Crystal record: Ba3SrBiSb (Pmmm)

Ba3SrBiSb was derived from Ba3SrBi2 (Immm; itself made from Ba2Bi by substitution) by making a 2 + 2 superlattice of Bi and Sb (001) planes ({001} on the underlying tetragonal axes).

How was it computed?
Structure relaxed by PBE in the program GPAW. Also run on that structure: r2SCAN (VASP). Relaxed separately: the machine-learned potential MACE-MPA-0.

Computing times, on virtual CPUs of a shared server
Method | k-points | One run
PBE (GPAW) | 6×6×2 | 5.6 min on 8 CPUs
r2SCAN (VASP) | 6×6×2 | not given
MACE-MPA-0 | n/a | under 1 s on 1 CPU
One run is the wall time to compute the 12-atom cell from scratch, at fixed geometry with those k-points, plus any analysis of its bands, orbitals and charges, which differs between methods.

The density of states is a broadened average over interpolated bands, and can be 20% or more from the value at the Fermi level itself. The k-mesh alone can make changes of about 3% in the density of states, so its trend here is hardly resolved.

Where are the atoms?
{"space_group": "Pmmm (No. 47)", "abc_angstrom": [5.264, 5.316, 18.834], "angles": [90, 90, 90], "sites": [["Sr", "1b", 0.5, 0, 0], ["Sr", "1g", 0, 0.5, 0.5], ["Ba", "2t", 0.5, 0.5, 0.1812], ["Ba", "2q", 0, 0, 0.3241], ["Ba", "1e", 0, 0.5, 0], ["Ba", "1d", 0.5, 0, 0.5], ["Sb", "2t", 0.5, 0.5, 0.3693], ["Bi", "2q", 0, 0, 0.1338]]}

What does the calculation predict?
Formation energy (eV/atom): PBE gives −0.834, MACE-MPA-0 gives −0.817
Volume per atom (Å³): PBE gives 43.92, MACE-MPA-0 gives 43.19
Bulk modulus (GPa): MACE-MPA-0 gives 22
Density of states within 0.4 eV of E_F (states/eV per atom): PBE gives 0.53, r2SCAN gives 0.45
Shear modulus (GPa): MACE-MPA-0 gives 12

It has no band gap in PBE.

What is known of its stability?
At 0 K, local-orbital optB88-vdW in the program CP2K finds no imaginary vibration at the zone centre.